Computed properties of PtMn7 (Cmmm)

This crystal was derived from PtNi7 (Cmmm; itself made from Ni by substitution) by replacing Ni by Mn.

VASP relaxed the cell in PBEsol, with PBE PAW potentials (Mn_pv, Pt), a 500 eV cutoff, Gaussian smearing of 0.1 eV. A copy was also relaxed with the machine-learned potential MACE-MPA-0.

Computing times, on virtual CPUs of a shared Intel Xeon server
Method | k-points | One run
PBEsol (VASP) | 9×9×12 | not given
MACE-MPA-0 | n/a | under 1 s on 1 CPU
PBEsol+DMFT (w2dynamics) | 10×8×8 | 11 min on 16 CPUs
One run is the wall time to compute the 8-atom cell from scratch, at fixed geometry with those k-points, plus any analysis of its bands, orbitals and charges, which differs between methods. DMFT's k-points and times are for primitive cells, which can have fewer atoms, and one run covers its bands and all the iterations of its loop.

The formation energy's elemental references include antiferromagnetic fcc Mn. The spins were started parallel, and another order may lie lower.

Property | Method and value
Formation energy (eV/atom) | MACE-MPA-0 gives −0.083
Volume per atom (Å³) | MACE-MPA-0 gives 12.23
Bulk modulus (GPa) | MACE-MPA-0 gives 105

Dynamical mean-field theory (PBEsol+DMFT in w2dynamics; U = 6 eV and J = 0.76 eV on Mn d) describes the paramagnet at 600 K. Such results depend on U and J. The paramagnet is a metal whose quasiparticles are damped, so its mass enhancement is rough. It has a mass enhancement of 2.6 and unscreened d moments of up to 1.3 μB.

At 0 K, MACE-MPA-0 finds no imaginary vibration in a supercell of 64 atoms.

The crystal is orthorhombic (Cmmm). Its primitive cell in fractional coordinates:
a, b, c = 5.712, 5.712, 3.526 Å; α, β, γ = 90°, 90°, 126.94°
Mn 0.1168 0.375 0
Mn 0.25 0.75 0.5
Mn 0.375 0.1168 0
Mn 0.625 0.8832 0
Mn 0.75 0.25 0.5
Mn 0.8832 0.625 0
Mn 0 0 0.5
Pt 0.5 0.5 0.5